Relaxed structures: Pt3Cd

Biaxial strain was applied to Pt3Cd in the (001) plane. Positive strain is tensile. The atoms and the rest of the lattice relaxed, so that the only stress is the imposed one.

Pt3Cd (Pm-3m), relaxed in LDA (VASP):
{"group": "Pm-3m", "cell": {"a": 3.96}, "sites": [["Cd", "1a", 0, 0, 0], ["Pt", "3c", 0, 0.5, 0.5]]}

Pt3Cd (Pm-3m), relaxed in GAM (VASP):
{"group": "Pm-3m", "cell": {"a": 4.071}, "sites": [["Cd", "1a", 0, 0, 0], ["Pt", "3c", 0, 0.5, 0.5]]}

Pt3Cd (Pm-3m), relaxed in r2SCAN+SOC (our DFT code):
{"group": "Pm-3m", "cell": {"a": 4.002}, "sites": [["Cd", "1a", 0, 0, 0], ["Pt", "3c", 0, 0.5, 0.5]]}

Pt3Cd (Pm-3m), -1.6% biaxial strain in the (001) plane, relaxed in r2SCAN (our DFT code):
{"group": "P4/mmm", "cell": {"a": 3.939, "c": 4.094}, "sites": [["Cd", "1a", 0, 0, 0], ["Pt", "1c", 0.5, 0.5, 0], ["Pt", "2e", 0, 0.5, 0.5]]}

Pt3Cd (Pm-3m), -1.6% biaxial strain in the (001) plane, relaxed in PBEsol (our DFT code):
{"group": "P4/mmm", "cell": {"a": 3.914, "c": 4.067}, "sites": [["Cd", "1a", 0, 0, 0], ["Pt", "1c", 0.5, 0.5, 0], ["Pt", "2e", 0, 0.5, 0.5]]}

Pt3Cd (Pm-3m), -1.6% biaxial strain in the (001) plane, relaxed in GAM (VASP):
{"group": "P4/mmm", "cell": {"a": 4.006, "c": 4.158}, "sites": [["Cd", "1a", 0, 0, 0], ["Pt", "1c", 0.5, 0.5, 0], ["Pt", "2e", 0, 0.5, 0.5]]}

Pt3Cd (Pm-3m), -1.6% biaxial strain in the (001) plane, relaxed in r2SCAN+SOC (our DFT code):
{"group": "P4/mmm", "cell": {"a": 3.938, "c": 4.091}, "sites": [["Cd", "1a", 0, 0, 0], ["Pt", "1c", 0.5, 0.5, 0], ["Pt", "2e", 0, 0.5, 0.5]]}

Pt3Cd (Pm-3m), -1.6% biaxial strain in the (001) plane, relaxed in HSE06 (our DFT code):
{"group": "P4/mmm", "cell": {"a": 3.932, "c": 4.087}, "sites": [["Cd", "1a", 0, 0, 0], ["Pt", "1c", 0.5, 0.5, 0], ["Pt", "2e", 0, 0.5, 0.5]]}

Pt3Cd (Pm-3m), -1.6% biaxial strain in the (001) plane, relaxed in LDA (SIESTA):
{"group": "P4/mmm", "cell": {"a": 3.883, "c": 4.04}, "sites": [["Cd", "1a", 0, 0, 0], ["Pt", "1c", 0.5, 0.5, 0], ["Pt", "2e", 0, 0.5, 0.5]]}

Pt3Cd (Pm-3m), -0.8% biaxial strain in the (001) plane, relaxed in r2SCAN (our DFT code):
{"group": "P4/mmm", "cell": {"a": 3.971, "c": 4.049}, "sites": [["Cd", "1a", 0, 0, 0], ["Pt", "1c", 0.5, 0.5, 0], ["Pt", "2e", 0, 0.5, 0.5]]}

Pt3Cd (Pm-3m), -0.8% biaxial strain in the (001) plane, relaxed in PBEsol (our DFT code):
{"group": "P4/mmm", "cell": {"a": 3.946, "c": 4.023}, "sites": [["Cd", "1a", 0, 0, 0], ["Pt", "1c", 0.5, 0.5, 0], ["Pt", "2e", 0, 0.5, 0.5]]}

Pt3Cd (Pm-3m), -0.8% biaxial strain in the (001) plane, relaxed in GAM (VASP):
{"group": "P4/mmm", "cell": {"a": 4.038, "c": 4.116}, "sites": [["Cd", "1a", 0, 0, 0], ["Pt", "1c", 0.5, 0.5, 0], ["Pt", "2e", 0, 0.5, 0.5]]}

Pt3Cd (Pm-3m), -0.8% biaxial strain in the (001) plane, relaxed in r2SCAN+SOC (our DFT code):
{"group": "P4/mmm", "cell": {"a": 3.97, "c": 4.047}, "sites": [["Cd", "1a", 0, 0, 0], ["Pt", "1c", 0.5, 0.5, 0], ["Pt", "2e", 0, 0.5, 0.5]]}

Pt3Cd (Pm-3m), -0.8% biaxial strain in the (001) plane, relaxed in HSE06 (our DFT code):
{"group": "P4/mmm", "cell": {"a": 3.964, "c": 4.042}, "sites": [["Cd", "1a", 0, 0, 0], ["Pt", "1c", 0.5, 0.5, 0], ["Pt", "2e", 0, 0.5, 0.5]]}

Pt3Cd (Pm-3m), -0.8% biaxial strain in the (001) plane, relaxed in LDA (SIESTA):
{"group": "P4/mmm", "cell": {"a": 3.915, "c": 3.992}, "sites": [["Cd", "1a", 0, 0, 0], ["Pt", "1c", 0.5, 0.5, 0], ["Pt", "2e", 0, 0.5, 0.5]]}

Pt3Cd (Pm-3m), +0.8% biaxial strain in the (001) plane, relaxed in r2SCAN (our DFT code):
{"group": "P4/mmm", "cell": {"a": 4.035, "c": 3.958}, "sites": [["Cd", "1a", 0, 0, 0], ["Pt", "1c", 0.5, 0.5, 0], ["Pt", "2e", 0, 0.5, 0.5]]}

Pt3Cd (Pm-3m), +0.8% biaxial strain in the (001) plane, relaxed in PBEsol (our DFT code):
{"group": "P4/mmm", "cell": {"a": 4.009, "c": 3.932}, "sites": [["Cd", "1a", 0, 0, 0], ["Pt", "1c", 0.5, 0.5, 0], ["Pt", "2e", 0, 0.5, 0.5]]}

Pt3Cd (Pm-3m), +0.8% biaxial strain in the (001) plane, relaxed in GAM (VASP):
{"group": "P4/mmm", "cell": {"a": 4.104, "c": 4.024}, "sites": [["Cd", "1a", 0, 0, 0], ["Pt", "1c", 0.5, 0.5, 0], ["Pt", "2e", 0, 0.5, 0.5]]}

Pt3Cd (Pm-3m), +0.8% biaxial strain in the (001) plane, relaxed in r2SCAN+SOC (our DFT code):
{"group": "P4/mmm", "cell": {"a": 4.034, "c": 3.958}, "sites": [["Cd", "1a", 0, 0, 0], ["Pt", "1c", 0.5, 0.5, 0], ["Pt", "2e", 0, 0.5, 0.5]]}

Pt3Cd (Pm-3m), +0.8% biaxial strain in the (001) plane, relaxed in HSE06 (our DFT code):
{"group": "P4/mmm", "cell": {"a": 4.028, "c": 3.949}, "sites": [["Cd", "1a", 0, 0, 0], ["Pt", "1c", 0.5, 0.5, 0], ["Pt", "2e", 0, 0.5, 0.5]]}

Pt3Cd (Pm-3m), +0.8% biaxial strain in the (001) plane, relaxed in LDA (SIESTA):
{"group": "P4/mmm", "cell": {"a": 3.978, "c": 3.9}, "sites": [["Cd", "1a", 0, 0, 0], ["Pt", "1c", 0.5, 0.5, 0], ["Pt", "2e", 0, 0.5, 0.5]]}

Pt3Cd (Pm-3m), +1.6% biaxial strain in the (001) plane, relaxed in r2SCAN (our DFT code):
{"group": "P4/mmm", "cell": {"a": 4.068, "c": 3.912}, "sites": [["Cd", "1a", 0, 0, 0], ["Pt", "1c", 0.5, 0.5, 0], ["Pt", "2e", 0, 0.5, 0.5]]}

Pt3Cd (Pm-3m), +1.6% biaxial strain in the (001) plane, relaxed in PBEsol (our DFT code):
{"group": "P4/mmm", "cell": {"a": 4.041, "c": 3.886}, "sites": [["Cd", "1a", 0, 0, 0], ["Pt", "1c", 0.5, 0.5, 0], ["Pt", "2e", 0, 0.5, 0.5]]}

Pt3Cd (Pm-3m), +1.6% biaxial strain in the (001) plane, relaxed in LDA (VASP):
{"group": "P4/mmm", "cell": {"a": 4.023, "c": 3.868}, "sites": [["Cd", "1a", 0, 0, 0], ["Pt", "1c", 0.5, 0.5, 0], ["Pt", "2e", 0, 0.5, 0.5]]}

Pt3Cd (Pm-3m), +1.6% biaxial strain in the (001) plane, relaxed in GAM (VASP):
{"group": "P4/mmm", "cell": {"a": 4.136, "c": 3.977}, "sites": [["Cd", "1a", 0, 0, 0], ["Pt", "1c", 0.5, 0.5, 0], ["Pt", "2e", 0, 0.5, 0.5]]}

Pt3Cd (Pm-3m), +1.6% biaxial strain in the (001) plane, relaxed in r2SCAN+SOC (our DFT code):
{"group": "P4/mmm", "cell": {"a": 4.067, "c": 3.912}, "sites": [["Cd", "1a", 0, 0, 0], ["Pt", "1c", 0.5, 0.5, 0], ["Pt", "2e", 0, 0.5, 0.5]]}

Pt3Cd (Pm-3m), +1.6% biaxial strain in the (001) plane, relaxed in HSE06 (our DFT code):
{"group": "P4/mmm", "cell": {"a": 4.06, "c": 3.9}, "sites": [["Cd", "1a", 0, 0, 0], ["Pt", "1c", 0.5, 0.5, 0], ["Pt", "2e", 0, 0.5, 0.5]]}

Pt3Cd (Pm-3m), +1.6% biaxial strain in the (001) plane, other dimensions held, relaxed in r2SCAN (our DFT code):
{"group": "P4/mmm", "cell": {"a": 4.068, "c": 4.003}, "sites": [["Cd", "1a", 0, 0, 0], ["Pt", "1c", 0.5, 0.5, 0], ["Pt", "2e", 0, 0.5, 0.5]]}

Pt3Cd (Pm-3m), +1.6% biaxial strain in the (001) plane, other dimensions held, relaxed in PBEsol (our DFT code):
{"group": "P4/mmm", "cell": {"a": 4.041, "c": 3.977}, "sites": [["Cd", "1a", 0, 0, 0], ["Pt", "1c", 0.5, 0.5, 0], ["Pt", "2e", 0, 0.5, 0.5]]}

Pt3Cd (Pm-3m), +1.6% biaxial strain in the (001) plane, other dimensions held, relaxed in GAM (VASP):
{"group": "P4/mmm", "cell": {"a": 4.136, "c": 4.071}, "sites": [["Cd", "1a", 0, 0, 0], ["Pt", "1c", 0.5, 0.5, 0], ["Pt", "2e", 0, 0.5, 0.5]]}

Pt3Cd (Pm-3m), +1.6% biaxial strain in the (001) plane, other dimensions held, relaxed in r2SCAN+SOC (our DFT code):
{"group": "P4/mmm", "cell": {"a": 4.067, "c": 4.002}, "sites": [["Cd", "1a", 0, 0, 0], ["Pt", "1c", 0.5, 0.5, 0], ["Pt", "2e", 0, 0.5, 0.5]]}

Pt3Cd (Pm-3m), +1.6% biaxial strain in the (001) plane, other dimensions held, relaxed in HSE06 (our DFT code):
{"group": "P4/mmm", "cell": {"a": 4.06, "c": 3.996}, "sites": [["Cd", "1a", 0, 0, 0], ["Pt", "1c", 0.5, 0.5, 0], ["Pt", "2e", 0, 0.5, 0.5]]}

Pt3Cd (Pm-3m), +1.6% biaxial strain in the (001) plane, other dimensions held, relaxed in LDA (SIESTA):
{"group": "P4/mmm", "cell": {"a": 4.01, "c": 3.946}, "sites": [["Cd", "1a", 0, 0, 0], ["Pt", "1c", 0.5, 0.5, 0], ["Pt", "2e", 0, 0.5, 0.5]]}
